Triclinic Cd2CoAs2O8 from first principles

This crystal was built from Mg2CuAs2O8 (P-1) by replacing Cu by Co, then replacing Mg by Cd.

How was it computed?
We optimised the atoms and lattice with plane-wave PBEsol in VASP, keeping the symmetry. We then ran the hybrid HSE06 (VASP) and r2SCAN (VASP) on the result.

Computing times, on virtual CPUs of a shared Intel Xeon server
Method | k-points | One run
PBEsol (VASP) | 5×5×4 | not given
r2SCAN (VASP) | 5×5×4 | not given
HSE06 (VASP) | 3×3×2 | not given
HSEsol (VASP) | 3×3×2 | not given
PBEsol+DMFT (w2dynamics) | 8×6×6 | 16 min on 8 CPUs
One run is the wall time to compute the 13-atom cell from scratch, at fixed geometry with those k-points, plus any analysis of its bands, orbitals and charges, which differs between methods. DMFT's k-points and times are for primitive cells, which can have fewer atoms, and one run covers its bands and all the iterations of its loop.

The cell's proportions changed by 23% as it relaxed. The spins were started parallel, and another order may lie lower.

What does the calculation predict?
Property | PBEsol | HSE06 | r2SCAN
Band gap (eV) | 0.02 | 2.62 | 0.82
Formation energy (eV/atom) | −1.170 | n/a | n/a
Spin moment per atom (μB) | 0.23 | 0.23 | 0.23
Volume per atom (Å³) | 13.04 | n/a | n/a
Harmonic-mean electron mass (m_e) | n/a | n/a | 0.329

The PBEsol gap is so narrow that the bands may be crossed or inverted. The machine-learned potential MACE-MPA-0 has no result, as it relaxes the crystal to another structure. Dynamical mean-field theory (PBEsol+DMFT in w2dynamics; U = 8.1 eV and J = 0.88 eV on Co d; a static U of 2 eV on As p and 8 eV on O p) describes the paramagnet at 600 K. Such results depend on U and J, and a gap is typically 0.6 eV off. The paramagnet is an insulator, whose states are 92% Co d just below the gap and 3% just above. It has a gap of about 1.9 eV and unscreened d moments of up to 2.9 μB.

Where are the atoms?
The crystal is triclinic (P-1). Its primitive cell in POSCAR format:
Cd2CoAs2O8
1.0
4.8999 0.0796 0.3481
1.9088 5.4745 -0.0764
0.899 2.3964 6.3256
O Cd Co As
8 2 1 2
Direct
0.2244 0.6274 0.6315
0.7756 0.3726 0.3685
0.1993 0.2226 0.0306
0.8007 0.7774 0.9694
0.2804 0.6815 0.1766
0.7196 0.3185 0.8234
0.3523 0.0978 0.6802
0.6477 0.9022 0.3198
0.265 0.2639 0.3346
0.735 0.7361 0.6654
0 0 0
0.3827 0.3212 0.7845
0.6173 0.6788 0.2155